Crystal record: Ti4MoBi (C2/m)

The starting structure is a calculated one from the Alexandria database (agm005872231).

Method
r2SCAN: meta-GGA DFT (our DFT code), gave the structure
HSE06: hybrid DFT (our DFT code), at the r2SCAN geometry
PBEsol: plane-wave DFT (our DFT code), relaxed for itself
PET-MAD-S 1.6: machine-learned potential, relaxed for itself

Computing times, on virtual CPUs of a shared AMD EPYC server
Method | k-points | One run
r2SCAN (our DFT code) | 12×12×6 | 87 s on 1 CPU
r2SCAN (VASP) | 12×12×6 | not given
PBEsol (our DFT code) | 12×12×6 | 57 s on 1 CPU
r2SCAN+SOC (our DFT code) | 12×12×6 | 1.7 min on 6 CPUs
v2-sregTM (VASP) | 12×12×6 | not given
HSE06 (our DFT code) | 11×11×6 | 53 s on 8 CPUs
HSEsol (our DFT code) | 11×11×6 | 85 s on 8 CPUs
PET-MAD-S 1.6 | n/a | under 1 s on 1 CPU
PBEsol+DMFT (w2dynamics) | 10×10×6 | not given
One run is the wall time to compute the 6-atom cell from scratch, at fixed geometry with those k-points, plus any analysis of its bands, orbitals and charges, which differs between methods. DMFT's k-points and times are for primitive cells, which can have fewer atoms, and one run covers its bands and all the iterations of its loop.

HSE06 tends to make a metal's bands too wide and its moments too large, so a GGA is often nearer to measurement. The density of states is a broadened average over interpolated bands, and can be 20% or more from the value at the Fermi level itself.

Structure
{"space_group": "C2/m (No. 12)", "abc_angstrom": [10.213, 3.462, 6.36], "angles": [90, 108.7, 90], "sites": [["Ti", "4i", 0.6663, 0, 0.3085], ["Ti", "4i", 0.3372, 0, 0.1481], ["Mo", "2a", 0, 0, 0], ["Bi", "2c", 0, 0, 0.5]]}

Properties
Property | Method and value
Formation energy (eV/atom) | r2SCAN gives −0.141, PBEsol gives −0.142, PET-MAD-S 1.6 gives −0.125
Volume per atom (Å³) | r2SCAN gives 17.75, PBEsol gives 17.28, PET-MAD-S 1.6 gives 17.74
Bulk modulus (GPa) | PBEsol gives 131, PET-MAD-S 1.6 gives 118
Density of states at E_F (states/eV per atom) | r2SCAN gives 0.59, HSE06 gives 0.40, PBEsol gives 0.70
Shear modulus (GPa) | PBEsol gives 62, PET-MAD-S 1.6 gives 50
Debye temperature from elasticity (K) | PBEsol gives 360, PET-MAD-S 1.6 gives 323

It has no band gap in r2SCAN, and the states at the Fermi level are mainly Ti d. It has none in HSE06 or HSEsol either. Dynamical mean-field theory (PBEsol+DMFT in w2dynamics; U = 3.2 eV and J = 0.53 eV on Mo d; U = 3.7 eV and J = 0.57 eV on Ti d) describes the paramagnet at 600 K. Such results depend on U and J. The paramagnet is a Fermi liquid. It has a mass enhancement of 1.2 and no large unscreened d moment.

Stability
At 0 K, PBEsol finds no imaginary vibration at the zone centre.